Relaxed structures from a DFT study of Bi on Al's site in Al2O3 (R-3c)

They can include metastable forms and reference structures, such as a clean host or a free molecule. Learned potentials proposed many of the starting structures, and made any amorphous part.

A periodic cell (Al75BiO114), relaxed in r2SCAN:
190
Lattice="7.1392 9.6176 4.3319 11.8987 -1.3739 -4.3319 -4.7595 10.9915 -4.3319" pbc="T T T"
O 8.086 7.756 -7.6
O 5.052 9.727 -7.6
O 8.276 11.369 -7.6
Bi 7.141 9.618 -7.094
Al 7.162 6.779 -6.222
Al 4.669 11.016 -6.222
Al 9.584 11.056 -6.222
O 8.798 4.215 -5.397
O 6.207 5.463 -5.398
O 10.983 5.495 -5.419
O 8.809 6.73 -5.386
O 4.026 6.754 -5.414
O 1.646 8.348 -5.419
O 11.175 8.353 -5.414
O 3.803 9.614 -5.386
O 1.63 10.88 -5.396
O 11.201 10.888 -5.398
O 4.006 12.501 -5.398
O 8.803 12.507 -5.386
O 6.214 13.744 -5.414
O 10.986 13.756 -5.397
O 8.786 15.008 -5.419
O 6.421 8.258 -5.333
O 8.675 9.675 -5.332
O 6.319 10.918 -5.333
Al 7.145 4.112 -4.558
Al 11.908 4.158 -4.573
Al 0.025 8.216 -4.573
Al 4.75 8.231 -4.553
Al 9.533 8.242 -4.552
Al 2.367 12.363 -4.558
Al 7.131 12.378 -4.553
Al 11.902 12.376 -4.558
Al 9.481 16.477 -4.573
Al 11.89 1.478 -4.12
Al 4.76 5.489 -4.083
Al 9.517 5.494 -4.084
Al -2.286 9.572 -4.12
Al 2.378 9.618 -4.084
Al 7.138 9.617 -4.105
Al 11.902 9.621 -4.083
Al 4.752 13.741 -4.083
Al 9.519 13.739 -4.084
Al 11.811 17.801 -4.12
O 12.634 2.928 -3.259
O 3.111 5.387 -3.25
O 12.625 5.41 -3.255
O 0.751 6.969 -3.255
O -1.403 8.202 -3.259
O 8.038 16.473 -3.255
O 10.183 17.721 -3.259
O 7.945 0.077 -3.216
O 10.244 1.247 -3.235
O 7.863 2.869 -3.243
O 5.681 4.12 -3.239
O 10.438 4.125 -3.247
O 7.865 5.387 -3.24
O 5.477 6.965 -3.222
O 10.248 6.98 -3.241
O 3.3 8.243 -3.241
O 8.068 8.248 -3.233
O 12.816 8.244 -3.25
O 0.731 9.505 -3.247
O 5.488 9.496 -3.233
O 10.266 9.504 -3.222
O -1.663 11.112 -3.235
O 3.112 11.102 -3.24
O 7.859 11.107 -3.233
O 12.628 11.104 -3.239
O 0.932 12.364 -3.243
O 5.672 12.382 -3.222
O 10.438 12.362 -3.24
O 3.105 13.628 -3.239
O 7.867 13.629 -3.242
O 12.62 13.619 -3.243
O -1.527 13.688 -3.216
O 14.996 15.085 -3.216
O 5.488 15.22 -3.25
O 10.245 15.221 -3.247
O 12.833 16.492 -3.235
Al 4.751 2.759 -2.401
Al 9.516 2.754 -2.4
Al 14.29 2.765 -2.41
Al -2.371 6.849 -2.41
Al 2.387 6.873 -2.405
Al 7.138 6.875 -2.4
Al 11.89 6.875 -2.405
Al 0.006 10.99 -2.4
Al 4.764 10.988 -2.4
Al 9.513 10.988 -2.4
Al 14.271 10.979 -2.401
Al 2.392 15.113 -2.401
Al 7.137 15.104 -2.405
Al 11.893 15.108 -2.4
Al 9.496 19.236 -2.41
Al 4.755 0.007 -1.925
Al 2.392 4.145 -1.942
Al 7.138 4.13 -1.918
Al 11.895 4.131 -1.929
Al 0.008 8.24 -1.929
Al 4.764 8.244 -1.917
Al 9.514 8.248 -1.917
Al 14.25 8.243 -1.942
Al 2.386 12.361 -1.918
Al 7.136 12.36 -1.917
Al 11.89 12.361 -1.918
Al 16.653 12.358 -1.925
Al 0.007 16.486 -1.925
Al 4.772 16.463 -1.942
Al 9.511 16.48 -1.929
O 4.042 1.497 -1.08
O 1.469 2.785 -1.135
O 6.221 2.753 -1.076
O -0.729 4.025 -1.083
O 4.04 4.025 -1.088
O 8.788 4.015 -1.08
O 1.657 5.619 -1.087
O 6.412 5.613 -1.073
O 11.163 5.607 -1.089
O 15.914 5.6 -1.083
O 3.84 6.874 -1.076
O 8.595 6.875 -1.074
O 13.341 6.869 -1.087
O 1.653 8.136 -1.089
O 6.411 8.133 -1.067
O 11.162 8.132 -1.076
O 15.89 8.124 -1.135
O 4.035 9.726 -1.074
O 8.787 9.729 -1.067
O 13.531 9.73 -1.088
O 1.462 10.989 -1.08
O 6.217 10.989 -1.067
O 10.969 10.99 -1.073
O 15.718 10.996 -1.081
O 4.034 12.248 -1.073
O 8.784 12.25 -1.074
O 13.542 12.255 -1.075
O 1.652 13.844 -1.076
O 6.412 13.845 -1.076
O 11.164 13.847 -1.08
O 3.844 15.096 -1.088
O 8.598 15.108 -1.089
O 1.654 16.359 -1.08
O 6.417 16.363 -1.087
O 4.056 17.943 -1.135
O 6.229 19.226 -1.083
Al 2.422 1.447 -0.245
Al 4.762 5.506 -0.238
Al 9.518 5.497 -0.246
Al 2.38 9.616 -0.246
Al 7.138 9.617 -0.232
Al 11.887 9.615 -0.238
Al 16.572 9.618 -0.245
Al 4.766 13.73 -0.238
Al 9.516 13.738 -0.246
Al 2.421 17.787 -0.245
Al 4.808 2.774 0.247
Al 2.379 6.875 0.237
Al 7.142 6.869 0.248
Al 11.893 6.867 0.237
Al 4.756 10.988 0.248
Al 9.517 10.994 0.248
Al 14.229 11.021 0.247
Al 2.377 15.056 0.247
Al 7.143 15.11 0.237
O 5.515 4.258 1.084
O 3.312 5.511 1.086
O 8.066 5.49 1.079
O 5.496 6.775 1.104
O 10.254 6.751 1.07
O 3.098 8.352 1.07
O 7.864 8.357 1.104
O 12.607 8.356 1.085
O 5.685 9.619 1.104
O 10.421 9.615 1.104
O 3.1 10.878 1.079
O 7.866 10.875 1.104
O 12.591 10.89 1.084
O 5.499 12.46 1.104
O 10.249 12.484 1.079
O 3.309 13.702 1.084
O 8.063 13.749 1.07
O 5.496 14.984 1.086
Al 9.517 8.219 1.916
Al 4.738 8.256 1.916
Al 7.16 12.377 1.916
Al 7.138 9.617 2.419
O 6.234 8.255 3.326
O 8.77 9.515 3.326
O 6.411 11.081 3.326

A periodic cell (Al75BiO114, charge -2), relaxed in r2SCAN:
190
Lattice="7.1392 9.6176 4.3319 11.8987 -1.3739 -4.3319 -4.7595 10.9915 -4.3319" pbc="T T T"
O 8.122 7.7 -7.608
O 4.988 9.724 -7.607
O 8.307 11.426 -7.608
Bi 7.14 9.617 -7.461
Al 7.148 6.873 -6.194
Al 4.758 10.98 -6.193
Al 9.51 10.996 -6.193
O 8.795 4.222 -5.399
O 6.208 5.47 -5.406
O 10.982 5.507 -5.416
O 4.019 6.748 -5.402
O 8.813 6.73 -5.38
O 1.658 8.343 -5.416
O 11.184 8.35 -5.402
O 3.802 9.611 -5.379
O 1.639 10.88 -5.399
O 11.195 10.884 -5.406
O 4.014 12.496 -5.406
O 8.802 12.51 -5.379
O 10.983 13.748 -5.399
O 6.214 13.753 -5.403
O 8.776 15 -5.416
O 6.393 8.185 -5.22
O 8.752 9.686 -5.219
O 6.272 10.979 -5.22
Al 7.143 4.127 -4.569
Al 11.904 4.175 -4.572
Al 0.043 8.211 -4.572
Al 2.383 12.359 -4.569
Al 11.892 12.365 -4.569
Al 9.469 16.465 -4.572
Al 4.756 8.23 -4.528
Al 9.532 8.246 -4.528
Al 7.13 12.374 -4.528
Al 7.139 9.617 -4.247
Al 11.889 1.499 -4.144
Al 4.761 5.494 -4.08
Al 9.514 5.499 -4.086
Al -2.267 9.563 -4.144
Al 2.385 9.618 -4.086
Al 11.899 9.619 -4.08
Al 4.757 13.738 -4.08
Al 9.517 13.733 -4.086
Al 11.794 17.79 -4.144
O 12.629 2.943 -3.261
O 12.626 5.415 -3.254
O 0.757 6.966 -3.254
O -1.386 8.2 -3.261
O 8.034 16.47 -3.254
O 10.174 17.708 -3.261
O 7.933 0.099 -3.228
O 10.255 1.247 -3.238
O 7.866 2.881 -3.248
O 5.684 4.118 -3.245
O 10.432 4.129 -3.238
O 3.106 5.384 -3.249
O 7.862 5.394 -3.242
O 5.45 6.937 -3.168
O 10.255 6.972 -3.236
O 3.291 8.24 -3.235
O 8.082 8.248 -3.21
O 12.821 8.241 -3.249
O 0.74 9.509 -3.238
O 5.482 9.484 -3.21
O 10.305 9.494 -3.168
O -1.667 11.103 -3.237
O 3.12 11.102 -3.241
O 7.852 11.118 -3.21
O 12.629 11.106 -3.245
O 0.942 12.355 -3.248
O 5.663 12.42 -3.168
O 10.435 12.355 -3.242
O 3.105 13.627 -3.245
O 7.871 13.638 -3.235
O 12.609 13.615 -3.248
O -1.5 13.688 -3.229
O 14.985 15.063 -3.228
O 5.49 15.225 -3.249
O 10.246 15.212 -3.239
O 12.829 16.501 -3.237
Al 9.517 2.739 -2.395
Al 14.285 2.732 -2.415
Al 4.756 2.759 -2.403
Al -2.396 6.871 -2.415
Al 2.391 6.874 -2.4
Al 7.137 6.895 -2.403
Al 11.889 6.876 -2.4
Al -0.006 10.997 -2.395
Al 4.783 10.98 -2.403
Al 9.498 10.976 -2.403
Al 14.269 10.982 -2.403
Al 2.392 15.109 -2.403
Al 7.138 15.1 -2.4
Al 11.907 15.115 -2.395
Al 9.528 19.248 -2.415
Al 4.766 -0.003 -1.932
Al 2.387 4.144 -1.946
Al 7.147 4.137 -1.925
Al 11.893 4.125 -1.927
Al 0.006 8.245 -1.927
Al 4.776 8.249 -1.906
Al 14.255 8.238 -1.945
Al 9.505 8.254 -1.906
Al 2.39 12.35 -1.925
Al 7.136 12.347 -1.906
Al 11.881 12.363 -1.925
Al 16.656 12.372 -1.932
Al -0.006 16.481 -1.932
Al 4.776 16.468 -1.946
Al 9.518 16.48 -1.927
O 4.071 1.503 -1.087
O 1.468 2.791 -1.145
O 6.235 2.757 -1.079
O 4.046 4.028 -1.1
O 8.791 4.016 -1.079
O -0.727 4.082 -1.09
O 1.657 5.623 -1.087
O 6.421 5.606 -1.071
O 11.167 5.604 -1.086
O 15.866 5.572 -1.09
O 3.831 6.875 -1.07
O 8.602 6.867 -1.069
O 13.339 6.866 -1.087
O 1.65 8.135 -1.086
O 11.168 8.123 -1.07
O 15.886 8.119 -1.144
O 4.027 9.725 -1.069
O 13.526 9.732 -1.1
O 1.463 10.987 -1.079
O 10.972 11 -1.071
O 15.699 11.017 -1.087
O 4.024 12.245 -1.071
O 8.789 12.258 -1.069
O 13.532 12.264 -1.079
O 1.65 13.829 -1.08
O 11.164 13.848 -1.079
O 6.419 13.853 -1.07
O 3.846 15.09 -1.1
O 8.6 15.112 -1.086
O 1.646 16.33 -1.087
O 6.421 16.362 -1.087
O 4.063 17.941 -1.145
O 6.278 19.197 -1.09
O 6.414 8.133 -1.044
O 8.787 9.731 -1.045
O 6.217 10.986 -1.044
Al 2.45 1.462 -0.244
Al 4.765 5.504 -0.245
Al 9.52 5.497 -0.245
Al 2.38 9.615 -0.245
Al 11.888 9.618 -0.245
Al 16.546 9.634 -0.244
Al 4.764 13.729 -0.245
Al 9.516 13.739 -0.245
Al 2.421 17.755 -0.245
Al 7.139 9.617 -0.143
Al 4.825 2.769 0.244
Al 2.383 6.868 0.24
Al 11.898 6.872 0.24
Al 14.226 11.037 0.244
Al 2.366 15.045 0.244
Al 7.136 15.11 0.24
Al 7.142 6.873 0.251
Al 4.761 10.986 0.252
Al 9.514 10.991 0.252
O 5.519 4.248 1.08
O 3.3 5.491 1.08
O 8.066 5.486 1.079
O 5.471 6.743 1.068
O 10.26 6.752 1.067
O 3.098 8.347 1.067
O 7.864 8.342 1.112
O 12.631 8.355 1.08
O 5.673 9.627 1.113
O 10.462 9.609 1.068
O 3.098 10.88 1.08
O 7.881 10.882 1.113
O 12.598 10.898 1.08
O 5.484 12.498 1.068
O 10.253 12.485 1.079
O 3.3 13.704 1.08
O 8.06 13.752 1.067
O 5.486 15.004 1.08
Al 4.757 8.244 1.894
Al 9.519 8.239 1.893
Al 7.142 12.367 1.893
Al 7.139 9.617 2.689
O 6.141 8.083 3.198
O 8.966 9.518 3.198
O 6.311 11.249 3.198

A periodic cell (Al75BiO114, charge -1, atomic moments summing to 0.8 μB), relaxed in r2SCAN:
190
Lattice="7.1392 9.6176 4.3319 11.8987 -1.3739 -4.3319 -4.7595 10.9915 -4.3319" pbc="T T T"
O 8.107 7.721 -7.599
O 5.011 9.726 -7.599
O 8.298 11.405 -7.599
Bi 7.141 9.613 -7.324
Al 7.154 6.825 -6.202
Al 4.713 11 -6.201
Al 9.55 11.026 -6.202
O 8.798 4.217 -5.402
O 6.205 5.461 -5.406
O 10.986 5.497 -5.424
O 4.02 6.746 -5.414
O 8.814 6.727 -5.384
O 1.649 8.345 -5.423
O 11.185 8.351 -5.414
O 3.799 9.611 -5.384
O 1.633 10.881 -5.403
O 11.206 10.886 -5.406
O 4.007 12.505 -5.406
O 8.804 12.512 -5.384
O 6.213 13.753 -5.415
O 10.986 13.754 -5.403
O 8.783 15.008 -5.423
O 6.4 8.205 -5.276
O 8.732 9.683 -5.276
O 6.285 10.963 -5.276
Al 7.145 4.117 -4.569
Al 11.907 4.165 -4.577
Al 0.034 8.214 -4.577
Al 2.373 12.362 -4.569
Al 11.899 12.372 -4.569
Al 9.477 16.471 -4.577
Al 4.755 8.227 -4.545
Al 9.535 8.248 -4.545
Al 7.127 12.377 -4.545
Al 7.139 9.617 -4.206
Al 11.895 1.486 -4.134
Al 4.76 5.49 -4.084
Al 9.518 5.497 -4.09
Al -2.281 9.564 -4.133
Al 2.382 9.617 -4.09
Al 11.903 9.619 -4.084
Al 4.755 13.741 -4.084
Al 9.518 13.737 -4.09
Al 11.802 17.8 -4.133
O 7.864 2.875 -3.25
O 12.632 2.937 -3.266
O 3.107 5.384 -3.252
O 12.628 5.413 -3.259
O 0.755 6.965 -3.259
O -1.392 8.2 -3.265
O 12.822 8.242 -3.251
O 0.938 12.36 -3.25
O 12.615 13.616 -3.25
O 5.489 15.226 -3.252
O 8.035 16.472 -3.259
O 10.177 17.714 -3.266
O 7.937 0.091 -3.224
O 10.253 1.246 -3.246
O 5.683 4.117 -3.246
O 10.436 4.125 -3.248
O 7.864 5.39 -3.247
O 5.459 6.945 -3.194
O 10.254 6.975 -3.242
O 3.294 8.241 -3.242
O 8.078 8.249 -3.229
O 0.735 9.507 -3.248
O 5.485 9.488 -3.229
O 10.293 9.497 -3.193
O -1.666 11.106 -3.246
O 3.116 11.103 -3.247
O 7.855 11.114 -3.229
O 12.63 11.106 -3.246
O 5.666 12.408 -3.194
O 10.438 12.358 -3.247
O 3.105 13.628 -3.247
O 7.87 13.636 -3.242
O -1.51 13.689 -3.224
O 14.989 15.071 -3.224
O 10.246 15.218 -3.248
O 12.83 16.498 -3.246
Al 9.517 2.745 -2.404
Al 14.288 2.748 -2.415
Al 4.753 2.759 -2.407
Al -2.384 6.861 -2.415
Al 2.389 6.873 -2.406
Al 7.138 6.887 -2.412
Al 11.89 6.875 -2.407
Al 0 10.994 -2.404
Al 4.776 10.983 -2.412
Al 9.504 10.981 -2.412
Al 14.272 10.98 -2.407
Al 2.393 15.112 -2.407
Al 7.139 15.102 -2.406
Al 11.901 15.111 -2.404
Al 9.514 19.242 -2.415
Al 4.761 0.003 -1.933
Al 2.391 4.143 -1.948
Al 7.144 4.135 -1.927
Al 11.896 4.129 -1.933
Al 0.008 8.241 -1.933
Al 4.768 8.246 -1.921
Al 9.512 8.249 -1.921
Al 14.255 8.242 -1.947
Al 2.389 12.354 -1.927
Al 7.138 12.356 -1.921
Al 11.885 12.362 -1.927
Al 16.654 12.365 -1.933
Al 0.002 16.483 -1.933
Al 4.773 16.467 -1.947
Al 9.513 16.48 -1.933
O 4.054 1.5 -1.09
O 1.471 2.785 -1.144
O 6.227 2.756 -1.083
O -0.727 4.045 -1.091
O 4.044 4.027 -1.099
O 8.79 4.016 -1.084
O 1.658 5.619 -1.092
O 6.416 5.609 -1.076
O 11.166 5.606 -1.091
O 15.897 5.591 -1.091
O 3.835 6.875 -1.076
O 8.599 6.871 -1.076
O 13.341 6.869 -1.092
O 1.652 8.135 -1.091
O 6.411 8.133 -1.065
O 11.166 8.127 -1.076
O 15.89 8.124 -1.143
O 4.031 9.726 -1.076
O 8.789 9.729 -1.065
O 13.528 9.732 -1.098
O 1.463 10.988 -1.084
O 6.217 10.989 -1.065
O 10.972 10.995 -1.076
O 15.712 11.004 -1.089
O 4.03 12.248 -1.076
O 8.787 12.254 -1.076
O 13.537 12.257 -1.083
O 1.654 13.837 -1.083
O 6.416 13.849 -1.076
O 11.164 13.847 -1.084
O 3.845 15.092 -1.099
O 8.599 15.11 -1.091
O 1.652 16.348 -1.089
O 6.418 16.362 -1.092
O 4.056 17.942 -1.144
O 6.246 19.215 -1.091
Al 9.52 5.497 -0.25
Al 2.381 9.615 -0.25
Al 9.517 13.739 -0.25
Al 2.437 1.453 -0.245
Al 4.764 5.507 -0.245
Al 7.139 9.617 -0.221
Al 11.887 9.615 -0.245
Al 16.561 9.626 -0.245
Al 4.767 13.73 -0.245
Al 2.42 17.772 -0.244
Al 4.819 2.772 0.242
Al 2.382 6.872 0.235
Al 7.14 6.869 0.24
Al 11.895 6.87 0.234
Al 4.759 10.99 0.24
Al 9.518 10.991 0.24
Al 14.227 11.029 0.242
Al 2.372 15.049 0.242
Al 7.14 15.109 0.234
O 5.519 4.256 1.076
O 3.307 5.502 1.079
O 8.066 5.491 1.073
O 5.486 6.762 1.085
O 10.255 6.753 1.065
O 3.102 8.35 1.065
O 7.863 8.353 1.096
O 12.619 8.356 1.079
O 5.682 9.622 1.096
O 10.438 9.613 1.085
O 3.103 10.878 1.074
O 7.872 10.876 1.096
O 12.592 10.894 1.077
O 5.493 12.476 1.085
O 10.25 12.482 1.074
O 3.307 13.7 1.077
O 8.061 13.747 1.065
O 5.492 14.993 1.079
Al 9.517 8.23 1.906
Al 4.749 8.251 1.906
Al 7.151 12.37 1.906
Al 7.139 9.617 2.461
O 6.2 8.194 3.253
O 8.841 9.516 3.253
O 6.376 11.142 3.254

A periodic cell (Al75BiO114, charge +1, atomic moments summing to 0.9 μB), relaxed in r2SCAN:
190
Lattice="7.1392 9.6176 4.3319 11.8987 -1.3739 -4.3319 -4.7595 10.9915 -4.3319" pbc="T T T"
O 8.045 7.842 -7.604
O 5.148 9.719 -7.604
O 8.222 11.29 -7.604
Bi 7.141 9.617 -6.974
Al 7.156 6.751 -6.222
Al 4.647 11.035 -6.222
Al 9.611 11.065 -6.222
O 8.794 4.225 -5.402
O 6.206 5.459 -5.395
O 10.979 5.5 -5.419
O 8.802 6.742 -5.395
O 4.031 6.755 -5.415
O 1.653 8.35 -5.419
O 11.171 8.356 -5.415
O 3.817 9.614 -5.395
O 1.642 10.879 -5.402
O 11.205 10.889 -5.395
O 4.004 12.503 -5.395
O 8.797 12.495 -5.395
O 6.213 13.74 -5.415
O 10.98 13.746 -5.402
O 8.783 15.001 -5.418
O 6.426 8.267 -5.342
O 8.664 9.675 -5.342
O 6.325 10.909 -5.342
Al 7.144 4.105 -4.553
Al 11.906 4.157 -4.575
Al 0.026 8.218 -4.575
Al 2.362 12.368 -4.552
Al 11.91 12.378 -4.553
Al 9.484 16.476 -4.575
Al 4.735 8.228 -4.543
Al 9.543 8.23 -4.544
Al 7.138 12.393 -4.544
Al 11.873 1.477 -4.136
Al 4.757 5.485 -4.079
Al 9.515 5.49 -4.082
Al -2.278 9.587 -4.136
Al 2.376 9.622 -4.082
Al 11.907 9.621 -4.08
Al 4.75 13.745 -4.079
Al 9.524 13.739 -4.082
Al 11.821 17.787 -4.136
Al 7.139 9.617 -4.036
O 12.63 2.905 -3.257
O 12.624 5.399 -3.254
O 0.743 6.975 -3.254
O -1.421 8.217 -3.257
O 8.048 16.477 -3.254
O 10.206 17.729 -3.257
O 7.987 0.042 -3.228
O 10.245 1.24 -3.23
O 7.866 2.86 -3.242
O 5.682 4.119 -3.237
O 10.439 4.121 -3.249
O 3.109 5.387 -3.248
O 7.865 5.384 -3.241
O 5.482 6.971 -3.233
O 10.247 6.978 -3.243
O 3.299 8.244 -3.243
O 8.067 8.244 -3.232
O 12.817 8.243 -3.248
O 0.728 9.506 -3.249
O 5.485 9.499 -3.232
O 10.258 9.505 -3.233
O -1.669 11.115 -3.231
O 3.109 11.104 -3.241
O 7.863 11.108 -3.232
O 12.629 11.104 -3.237
O 0.923 12.366 -3.242
O 5.676 12.374 -3.233
O 10.441 12.363 -3.241
O 3.105 13.628 -3.237
O 7.869 13.629 -3.243
O 12.627 13.625 -3.242
O -1.578 13.67 -3.228
O 15.007 15.139 -3.228
O 5.49 15.222 -3.248
O 10.248 15.223 -3.249
O 12.84 16.495 -3.23
Al 4.754 2.755 -2.402
Al 9.515 2.76 -2.398
Al 14.282 2.774 -2.408
Al -2.359 6.851 -2.408
Al 2.383 6.871 -2.405
Al 7.137 6.866 -2.394
Al 11.894 6.871 -2.405
Al 0.011 10.987 -2.398
Al 4.757 10.993 -2.395
Al 9.521 10.991 -2.395
Al 14.273 10.983 -2.402
Al 2.388 15.113 -2.402
Al 7.139 15.108 -2.405
Al 11.889 15.104 -2.398
Al 9.492 19.225 -2.408
Al 4.762 0.005 -1.93
Al 2.389 4.141 -1.938
Al 7.136 4.125 -1.914
Al 11.892 4.129 -1.928
Al 0.009 8.244 -1.928
Al 4.761 8.242 -1.909
Al 9.518 8.245 -1.909
Al 14.256 8.241 -1.938
Al 2.383 12.364 -1.914
Al 7.137 12.363 -1.909
Al 11.896 12.361 -1.914
Al 16.651 12.365 -1.93
Al 0.002 16.481 -1.93
Al 4.771 16.468 -1.938
Al 9.514 16.478 -1.928
O 4.042 1.491 -1.082
O 1.461 2.776 -1.119
O 6.216 2.751 -1.073
O -0.733 4.026 -1.086
O 4.033 4.017 -1.083
O 8.788 4.015 -1.079
O 1.653 5.616 -1.086
O 6.41 5.611 -1.074
O 11.163 5.606 -1.088
O 15.916 5.595 -1.086
O 3.839 6.871 -1.078
O 8.595 6.874 -1.074
O 13.346 6.867 -1.086
O 1.653 8.136 -1.088
O 6.411 8.134 -1.071
O 11.166 8.132 -1.078
O 15.901 8.121 -1.119
O 4.035 9.727 -1.074
O 8.787 9.729 -1.071
O 13.541 9.727 -1.083
O 1.462 10.989 -1.08
O 6.217 10.988 -1.071
O 10.972 10.989 -1.074
O 15.724 10.999 -1.082
O 8.786 12.25 -1.074
O 4.034 12.251 -1.074
O 13.545 12.251 -1.073
O 1.654 13.848 -1.073
O 6.411 13.847 -1.078
O 11.165 13.847 -1.079
O 3.842 15.106 -1.083
O 8.599 15.108 -1.088
O 1.649 16.362 -1.082
O 6.416 16.367 -1.086
O 4.053 17.954 -1.119
O 6.232 19.229 -1.086
Al 2.42 1.427 -0.266
Al 16.59 9.626 -0.267
Al 2.405 17.798 -0.266
Al 4.759 5.501 -0.24
Al 9.517 5.497 -0.243
Al 2.381 9.617 -0.243
Al 7.138 9.617 -0.233
Al 11.893 9.614 -0.24
Al 4.764 13.735 -0.24
Al 9.517 13.737 -0.243
Al 4.792 2.77 0.245
Al 2.378 6.874 0.236
Al 7.141 6.867 0.248
Al 11.894 6.866 0.236
Al 4.756 10.99 0.248
Al 9.519 10.994 0.248
Al 14.241 11.008 0.245
Al 2.382 15.072 0.245
Al 7.143 15.111 0.236
O 5.503 4.249 1.087
O 3.307 5.508 1.083
O 8.063 5.493 1.084
O 5.494 6.77 1.099
O 10.253 6.752 1.072
O 3.1 8.352 1.072
O 7.864 8.356 1.102
O 12.613 8.353 1.083
O 5.684 9.619 1.102
O 10.426 9.616 1.1
O 3.104 10.878 1.084
O 7.867 10.875 1.102
O 12.605 10.884 1.087
O 5.495 12.465 1.099
O 10.248 12.48 1.084
O 3.308 13.718 1.087
O 8.062 13.747 1.072
O 5.496 14.989 1.083
Al 9.519 8.222 1.907
Al 4.74 8.252 1.907
Al 7.156 12.376 1.907
Al 7.138 9.617 2.411
O 6.232 8.254 3.317
O 8.771 9.513 3.317
O 6.412 11.083 3.317

A periodic cell (Al31BiO48, charge +2), relaxed in HSE06:
80
Lattice="-4.7595 -8.2436 0 -9.5189 0 0 -4.7595 -2.7479 -8.6638" pbc="T T T"
Al -9.55 -8.165 -8.481
Al -7.19 -4.192 -8.481
Al -11.811 -4.134 -8.481
Al -14.276 -8.244 -8.43
O -13.382 -9.616 -7.58
O -8.525 -9.46 -7.613
O -11.167 -8.387 -7.569
O -15.91 -8.334 -7.579
O -13.536 -6.784 -7.58
O -8.787 -6.742 -7.597
O -10.961 -5.506 -7.597
O -6.188 -5.481 -7.571
O -13.442 -4.372 -7.611
O -8.802 -4.241 -7.597
O -6.581 -2.656 -7.613
O -11.195 -2.621 -7.57
Bi -4.758 -2.749 -6.816
Al -11.87 -6.865 -6.744
Al -7.155 -6.852 -6.744
Al -9.524 -2.775 -6.744
Al -9.517 -5.497 -6.261
Al -12.028 -9.557 -6.234
Al -16.537 -9.537 -6.235
Al -14.264 -5.642 -6.235
O -14.963 -9.729 -5.397
O -10.324 -9.714 -5.364
O -12.65 -8.1 -5.398
O -7.872 -8.133 -5.415
O -15.216 -6.909 -5.398
O -10.441 -6.871 -5.423
O -12.621 -5.606 -5.415
O -7.864 -5.612 -5.423
O -5.462 -4.091 -5.367
O -10.245 -4.011 -5.424
O -8.058 -2.755 -5.415
O -12.764 -2.69 -5.365
Al -9.51 -8.203 -4.553
Al -11.864 -4.15 -4.553
Al -7.176 -4.139 -4.553
Al -14.276 -8.245 -4.531
Al -11.899 -6.87 -4.084
Al -7.136 -6.873 -4.085
Al -9.515 -2.748 -4.084
Al -4.757 -2.748 -3.954
O -8.787 -6.979 -3.253
O -11.166 -5.386 -3.253
O -8.597 -4.124 -3.254
O -10.977 -8.243 -3.247
O -6.212 -8.244 -3.237
O -13.548 -6.984 -3.236
O -6.409 -5.387 -3.247
O -3.823 -4.126 -3.247
O -11.164 -2.859 -3.246
O -6.416 -2.868 -3.247
O -8.79 -1.26 -3.237
O -4.031 -1.25 -3.247
Al -9.517 -5.497 -2.419
Al -4.752 -5.506 -2.423
Al -7.147 -1.375 -2.423
Al -2.371 -1.367 -2.423
Al -14.276 -8.245 -1.921
Al -9.516 -8.239 -1.93
Al -11.892 -4.127 -1.93
Al -7.143 -4.125 -1.93
O -7.871 -8.366 -1.101
O -10.233 -6.758 -1.091
O -12.822 -5.489 -1.101
O -8.068 -5.488 -1.091
O -10.249 -4.248 -1.091
O -5.489 -4.229 -1.098
O -7.857 -2.64 -1.101
O -3.111 -2.645 -1.099
O -5.672 -1.376 -1.098
O -12.634 -8.352 -1.047
O -5.487 -6.772 -1.047
O -10.429 -1.371 -1.047
Al -7.178 -6.855 -0.289
Al -11.861 -6.844 -0.288
Al -9.51 -2.794 -0.288
Al -4.757 -2.75 -0.247

A periodic cell (Al31BiO48, charge +1, net moment 1 μB), relaxed in HSE06:
80
Lattice="-4.7595 -8.2436 0 -9.5189 0 0 -4.7595 -2.7479 -8.6638" pbc="T T T"
Al -9.539 -8.156 -8.473
Al -7.203 -4.188 -8.474
Al -11.808 -4.147 -8.472
Al -14.276 -8.244 -8.426
O -13.415 -9.598 -7.567
O -8.448 -9.34 -7.605
O -11.163 -8.387 -7.568
O -15.878 -8.314 -7.567
O -13.534 -6.822 -7.568
O -8.775 -6.723 -7.6
O -10.951 -5.526 -7.599
O -6.189 -5.478 -7.569
O -13.379 -4.498 -7.603
O -8.824 -4.24 -7.599
O -11.197 -2.623 -7.569
O -6.723 -2.65 -7.605
Bi -4.755 -2.748 -6.977
Al -11.877 -6.878 -6.74
Al -7.14 -6.851 -6.74
Al -9.532 -2.763 -6.74
Al -9.517 -5.497 -6.262
Al -12.006 -9.579 -6.226
Al -16.567 -9.545 -6.227
Al -14.256 -5.61 -6.227
O -14.977 -9.727 -5.388
O -10.327 -9.709 -5.356
O -12.643 -8.113 -5.388
O -7.862 -8.118 -5.398
O -15.208 -6.897 -5.388
O -10.437 -6.875 -5.421
O -12.612 -5.622 -5.397
O -7.863 -5.607 -5.422
O -5.466 -4.095 -5.357
O -10.25 -4.012 -5.422
O -8.075 -2.755 -5.398
O -12.757 -2.69 -5.356
Al -9.518 -8.224 -4.564
Al -11.878 -4.132 -4.564
Al -7.154 -4.136 -4.564
Al -14.276 -8.245 -4.535
Al -11.897 -6.867 -4.082
Al -7.141 -6.874 -4.082
Al -9.512 -2.751 -4.082
Al -4.757 -2.749 -4.06
O -8.796 -6.978 -3.256
O -11.16 -5.379 -3.256
O -8.593 -4.133 -3.256
O -3.822 -4.115 -3.257
O -6.407 -2.875 -3.257
O -4.042 -1.255 -3.257
O -10.989 -8.238 -3.23
O -6.21 -8.244 -3.228
O -13.548 -6.986 -3.228
O -6.408 -5.401 -3.23
O -11.152 -2.852 -3.229
O -8.791 -1.259 -3.228
Al -9.517 -5.497 -2.417
Al -4.739 -5.492 -2.426
Al -7.141 -1.393 -2.426
Al -2.39 -1.363 -2.426
Al -14.276 -8.245 -1.912
Al -9.529 -8.24 -1.943
Al -11.885 -4.116 -1.943
Al -7.136 -4.136 -1.943
O -7.888 -8.366 -1.123
O -10.241 -6.756 -1.092
O -12.815 -5.474 -1.123
O -8.065 -5.495 -1.092
O -10.243 -4.242 -1.091
O -5.484 -4.231 -1.099
O -7.849 -2.653 -1.124
O -3.112 -2.64 -1.099
O -5.676 -1.38 -1.099
O -12.644 -8.351 -1.02
O -5.482 -6.781 -1.02
O -10.424 -1.362 -1.021
Al -7.193 -6.867 -0.271
Al -11.865 -6.825 -0.27
Al -9.491 -2.799 -0.269
Al -4.757 -2.749 -0.249
